Crystal record: TiNb5Rh4Cu4Al2 (Fmm2)

TiNb5Rh4Cu4Al2 was built from Ti3Co2Cu2Al (Pmm2; itself made from TiCu by substitution) by replacing Co by Rh, then replacing 83.3% of the Ti by Nb in an ordered pattern.

VASP relaxed the cell in r2SCAN, with PBE PAW potentials (Al, Ti_sv, Cu, Nb_sv, Rh_pv), a 500 eV cutoff, Gaussian smearing of 0.1 eV. A copy was also relaxed with the machine-learned potential PET-OMAD-S.

Computing times, on virtual CPUs of a shared Intel Xeon server
Method | k-points | One run
r2SCAN (VASP) | 5×5×5 | not given
r2SCAN (GPAW) | 5×5×5 | 26 min on 8 CPUs
mBEEF (VASP) | 5×5×5 | not given
PET-OMAD-S | n/a | under 1 s on 1 CPU
One run is the wall time to compute the 16-atom cell from scratch, at fixed geometry with those k-points, plus any analysis of its bands, orbitals and charges, which differs between methods.

The density of states is a broadened average over interpolated bands, and can be 20% or more from the value at the Fermi level itself.

Property | Method and value
Formation energy (eV/atom) | r2SCAN gives −0.298, PET-OMAD-S gives −0.278
Volume per atom (Å³) | r2SCAN gives 14.98, PET-OMAD-S gives 14.73
Bulk modulus (GPa) | PET-OMAD-S gives 172
Density of states within 0.4 eV of E_F (states/eV per atom) | r2SCAN gives 0.70

It has no band gap in r2SCAN, and the states at the Fermi level are mainly Rh d and Nb d.

At 0 K, PET-OMAD-S finds no imaginary vibration in a supercell of 64 atoms.

data_TiNb5Rh4Cu4Al2
_symmetry_space_group_name_H-M 'Fmm2'
_symmetry_Int_Tables_number 42
_cell_length_a 8.71
_cell_length_b 8.777
_cell_length_c 12.542
_cell_angle_alpha 90
_cell_angle_beta 90
_cell_angle_gamma 90
loop_
_atom_site_label
_atom_site_fract_x
_atom_site_fract_y
_atom_site_fract_z
Al1 0 0.2531 0.173
Nb1 0.25 0.25 0.3213
Nb2 0.251 0 0.177
Nb3 0 0 0.3231
Ti1 0 0 0.8207
Rh1 0.2611 0 0.4297
Rh2 0 0 0.0754
Rh3 0 0 0.5632
Cu1 0.25 0.25 0.0559
Cu2 0 0.2564 0.452